Relaxed structures: Pd2In2Bi

The amount of Pb in Pd2In2Bi was varied, by putting it in place of one In atom (site 4 of 4) in cells of 30 and 10 atoms. In each cell the atoms and the lattice relaxed.

Pd2In2Bi (P3m1), relaxed in r2SCAN (VASP):
{"group": "P3m1", "cell": {"a": 4.593, "c": 11.963}, "sites": [["Bi", "1a", 0, 0, 0.0121], ["Bi", "1b", "1/3", "2/3", 0.811], ["In", "1a", 0, 0, 0.4962], ["In", "1b", "1/3", "2/3", 0.3361], ["In", "1c", "2/3", "1/3", 0.1894], ["In", "1c", "2/3", "1/3", 0.6576], ["Pd", "1b", "1/3", "2/3", 0.1126], ["Pd", "1b", "1/3", "2/3", 0.5689], ["Pd", "1c", "2/3", "1/3", 0.4223], ["Pd", "1c", "2/3", "1/3", 0.8938]]}

Pd2In2Bi (P3m1), relaxed in PBE (VASP):
{"group": "P3m1", "cell": {"a": 4.705, "c": 11.695}, "sites": [["Bi", "1a", 0, 0, 0.0115], ["Bi", "1b", "1/3", "2/3", 0.8175], ["In", "1a", 0, 0, 0.4971], ["In", "1b", "1/3", "2/3", 0.3315], ["In", "1c", "2/3", "1/3", 0.1834], ["In", "1c", "2/3", "1/3", 0.6618], ["Pd", "1b", "1/3", "2/3", 0.1015], ["Pd", "1b", "1/3", "2/3", 0.5676], ["Pd", "1c", "2/3", "1/3", 0.4224], ["Pd", "1c", "2/3", "1/3", 0.9056]]}

Pb substituting for In (site 4 of 4) in Pd2In2Bi (P3m1), 8.33% Pb, relaxed in r2SCAN (VASP):
{"group": "P31m", "cell": {"a": 7.996, "c": 11.973}, "sites": [["Bi", "1a", 0, 0, 0.0141], ["Bi", "2b", "1/3", "2/3", 0.0129], ["Bi", "3c", 0, 0.3333, 0.8127], ["In", "2b", "1/3", "2/3", 0.4966], ["In", "3c", 0, 0.3337, 0.3345], ["In", "3c", 0, 0.667, 0.6589], ["In", "3c", 0, 0.6687, 0.1881], ["Pb", "1a", 0, 0, 0.4967], ["Pd", "3c", 0, 0.3346, 0.1112], ["Pd", "3c", 0, 0.3417, 0.5714], ["Pd", "3c", 0, 0.6592, 0.4201], ["Pd", "3c", 0, 0.6672, 0.8932]]}

Pb substituting for In (site 4 of 4) in Pd2In2Bi (P3m1), 8.33% Pb, relaxed in PBE (VASP):
{"group": "P31m", "cell": {"a": 8.18, "c": 11.743}, "sites": [["Bi", "1a", 0, 0, 0.0108], ["Bi", "2b", "1/3", "2/3", 0.0117], ["Bi", "3c", 0, 0.3342, 0.819], ["In", "2b", "1/3", "2/3", 0.4977], ["In", "3c", 0, 0.3318, 0.3312], ["In", "3c", 0, 0.6683, 0.6625], ["In", "3c", 0, 0.6683, 0.1821], ["Pb", "1a", 0, 0, 0.4984], ["Pd", "3c", 0, 0.3337, 0.1016], ["Pd", "3c", 0, 0.3443, 0.5701], ["Pd", "3c", 0, 0.6568, 0.4195], ["Pd", "3c", 0, 0.6666, 0.9049]]}

Pb substituting for In (site 4 of 4) in Pd2In2Bi (P3m1), 25% Pb, relaxed in r2SCAN (VASP):
10
Lattice="4.706 0 0 -2.353 4.0755 0 0 0 11.7056" pbc="T T T"
Bi 0 0 0.145
Pd 0 2.717 1.226
In 2.353 1.358 2.098
In 0 2.717 3.882
Pd 2.353 1.358 4.838
Pb 0 0 5.814
Pd 0 2.717 6.752
In 2.353 1.358 7.767
Bi 0 2.717 9.6
Pd 2.353 1.358 10.554

Pb substituting for In (site 4 of 4) in Pd2In2Bi (P3m1), 25% Pb, relaxed in PBE (VASP):
10
Lattice="4.8112 0 0 -2.4056 4.1667 0 0 0 11.523" pbc="T T T"
Bi 0 0 0.125
Pd 0 2.778 1.103
In 2.406 1.389 2.025
In 0 2.778 3.787
Pd 2.406 1.389 4.777
Pb 0 0 5.744
Pd 0 2.778 6.609
In 2.406 1.389 7.681
Bi 0 2.778 9.502
Pd 2.406 1.389 10.502
